ScAgSiSn (Pmmm)

This crystal was modelled from ScAgGaSn (Pmmm) by replacing Ga by Si.

Method
r2SCAN: meta-GGA DFT (our DFT code), gave the structure
HSE06: hybrid DFT (our DFT code), relaxed for itself

Computing times, on virtual CPUs of a shared AMD EPYC server
Method | k-points | One run
r2SCAN (our DFT code) | 9×9×9 | 43 s on 1 CPU
LAK (VASP) | 9×9×9 | not given
HSE06 (our DFT code) | 7×7×7 | 48 s on 2 CPUs
One run is the wall time to compute the 4-atom cell from scratch, at fixed geometry with those k-points, plus any analysis of its bands, orbitals and charges, which differs between methods.

A machine-learned potential finds that this structure, once disturbed, distorts and gains at least 9 meV per atom. r2SCAN: This metal's phonons change too much with the k-mesh or smearing to give. The plasma energy is the unscreened one, from the bands' slopes on the Fermi surface, which was sampled on a fine grid of its own, and not on the k-mesh. It is not the plasmon's energy, which is shifted by transitions between bands. Among metals that have been measured, Drude fits to optical data mostly come within 10% of such values for simple and noble metals. They are up to about 40% lower for transition metals and their compounds, and lower still for strongly correlated ones. The mean over directions is a root mean square. The product ρλ of resistivity and mean free path follows from the Fermi surface alone, which was sampled on a fine grid of its own, and not on the k-mesh. It assumes one mean free path λ for all electrons, and gives neither ρ nor λ by itself. The smaller it is, the less resistivity a thin film's or wire's surfaces add. As a guide to real films it is rough: among metals that have been measured, fits to resistivity against thickness match it for some, and are larger for most, at times tenfold. The mean over directions is a harmonic one. HSE06 tends to make a metal's bands too wide and its moments too large, so a GGA is often nearer to measurement.

Structure
data_ScAgSiSn
_symmetry_space_group_name_H-M 'Pmmm'
_symmetry_Int_Tables_number 47
_cell_length_a 4.046
_cell_length_b 4.078
_cell_length_c 4.649
_cell_angle_alpha 90
_cell_angle_beta 90
_cell_angle_gamma 90
loop_
_atom_site_label
_atom_site_fract_x
_atom_site_fract_y
_atom_site_fract_z
Sc1 0 0 0
Si1 0.5 0.5 0
Ag1 0.5 0 0.5
Sn1 0 0.5 0.5

Stability
At 0 K, PBEsol in our DFT code finds no imaginary vibration at the zone centre, though the machine-learned potential PET-OMat-S finds it unstable, with imaginary vibration in a supercell of 32 atoms (down to 53i cm⁻¹).

Properties
Method | Formation energy (eV/atom) | Volume per atom (Å³) | Drude plasma energy (mean over directions), in eV | Resistivity times mean free path, ρλ (mean over directions), in 10⁻¹⁶ Ω m²
r2SCAN | −0.241 | 19.18 | 6.29 | 10.9
HSE06 | −0.262 | 19.20 | n/a | n/a

It has no band gap in r2SCAN. It has none in HSE06 either. LAK in the program VASP disagrees on the formation energy, giving −0.069 eV/atom.